Relaxed structures: BaGa3Al4

In BaGa3Al4, one Ga atom in 24 (8-fold site) was replaced by Si or Ge. All runs used one cell of 64 atoms, in which the atoms and the lattice relaxed.

Si substituting for Ga (8-fold site) in BaGa3Al4 (P4/mmm), 1 in 24, relaxed in r2SCAN:
{"group": "I4/mmm", "cell": {"a": 12.951, "c": 16.015}, "sites": [["Al", "16m", 0.1245, 0.1245, 0.0839], ["Al", "16m", 0.1249, 0.1249, 0.4151], ["Al", "32o", 0.1247, 0.3744, 0.4151], ["Ba", "4d", 0, 0.5, 0.25], ["Ba", "4e", 0, 0, 0.2503], ["Ba", "8f", 0.25, 0.25, 0.25], ["Ga", "2b", 0, 0, 0.5], ["Ga", "4c", 0, 0.5, 0], ["Ga", "8h", 0.2498, 0.2498, 0.5], ["Ga", "16n", 0, 0.2495, 0.3308], ["Ga", "16n", 0, 0.2498, 0.1679], ["Si", "2a", 0, 0, 0]]}

Si substituting for Ga (8-fold site) in BaGa3Al4 (P4/mmm), 1 in 24, relaxed in PBEsol:
{"group": "I4/mmm", "cell": {"a": 12.88, "c": 15.861}, "sites": [["Al", "16m", 0.1245, 0.1245, 0.0847], ["Al", "16m", 0.1249, 0.1249, 0.4143], ["Al", "32o", 0.1247, 0.3744, 0.4143], ["Ba", "4d", 0, 0.5, 0.25], ["Ba", "4e", 0, 0, 0.2501], ["Ba", "8f", 0.25, 0.25, 0.25], ["Ga", "2b", 0, 0, 0.5], ["Ga", "4c", 0, 0.5, 0], ["Ga", "8h", 0.2497, 0.2497, 0.5], ["Ga", "16n", 0, 0.2495, 0.3299], ["Ga", "16n", 0, 0.2498, 0.1687], ["Si", "2a", 0, 0, 0]]}

Ge substituting for Ga (8-fold site) in BaGa3Al4 (P4/mmm), 1 in 24, relaxed in r2SCAN:
{"group": "I4/mmm", "cell": {"a": 12.97, "c": 16.014}, "sites": [["Al", "16m", 0.1242, 0.1242, 0.4147], ["Al", "16m", 0.1274, 0.1274, 0.0842], ["Al", "32o", 0.1245, 0.3745, 0.4151], ["Ba", "4d", 0, 0.5, 0.25], ["Ba", "4e", 0, 0, 0.2484], ["Ba", "8f", 0.25, 0.25, 0.25], ["Ga", "2b", 0, 0, 0.5], ["Ga", "4c", 0, 0.5, 0], ["Ga", "8h", 0.2482, 0.2482, 0.5], ["Ga", "16n", 0, 0.2497, 0.3306], ["Ga", "16n", 0, 0.2497, 0.1677], ["Ge", "2a", 0, 0, 0]]}

Ge substituting for Ga (8-fold site) in BaGa3Al4 (P4/mmm), 1 in 24, relaxed in PBEsol:
{"group": "I4/mmm", "cell": {"a": 12.9, "c": 15.859}, "sites": [["Al", "16m", 0.1242, 0.1242, 0.4139], ["Al", "16m", 0.1273, 0.1273, 0.0851], ["Al", "32o", 0.1244, 0.3745, 0.4143], ["Ba", "4d", 0, 0.5, 0.25], ["Ba", "4e", 0, 0, 0.2484], ["Ba", "8f", 0.25, 0.25, 0.25], ["Ga", "2b", 0, 0, 0.5], ["Ga", "4c", 0, 0.5, 0], ["Ga", "8h", 0.2482, 0.2482, 0.5], ["Ga", "16n", 0, 0.2497, 0.3297], ["Ga", "16n", 0, 0.2499, 0.1686], ["Ge", "2a", 0, 0, 0]]}
